Computed properties of Hf2Zr2VB5 (R-3m)

Hf2Zr2VB5 was built from Hf2Zr2VC5 (R-3m; itself made from Zr4WC5 by substitution) by replacing C by B.

The geometry is from PBE (VASP, 520 eV cutoff) under symmetry constraints. Values from the machine-learned potential PET-OMAD-S follow a separate relaxation.

Computing times, on virtual CPUs of a shared server
Method | k-points | One run
PBE (VASP) | 10×10×10 | 2.7 min on 6 CPUs
r2SCAN (VASP) | 10×10×10 | 11 min on 4 CPUs
PET-OMAD-S | n/a | under 1 s on 1 CPU
One run is the wall time to compute the 10-atom cell from scratch, at fixed geometry with those k-points, plus any analysis of its bands, orbitals and charges, which differs between methods.

The density of states is a broadened average over interpolated bands, and can be 20% or more from the value at the Fermi level itself.

The crystal is trigonal (R-3m). Its primitive cell in fractional coordinates:
a, b, c = 3.38, 3.38, 13.726 Å; α, β, γ = 97.07°, 97.07°, 60°
B 0.5975 0.5975 0.7924
B 0.4025 0.4025 0.2076
B 0 0 0
B 0.1921 0.1921 0.5762
B 0.8079 0.8079 0.4238
V 0.5 0.5 0.5
Zr 0.1048 0.1048 0.3145
Zr 0.8952 0.8952 0.6855
Hf 0.7013 0.7013 0.1038
Hf 0.2987 0.2987 0.8962

Formation energy (eV/atom): PBE gives −0.381, PET-OMAD-S gives −0.385
Volume per atom (Å³): PBE gives 13.44, PET-OMAD-S gives 13.10
Bulk modulus (GPa): PET-OMAD-S gives 178
Density of states at E_F (states/eV per atom): PBE gives 0.53

It has no band gap in PBE, and the states at the Fermi level are mainly B p, Hf d and Zr d.

At 0 K, PET-OMAD-S finds no imaginary vibration in a supercell of 40 atoms.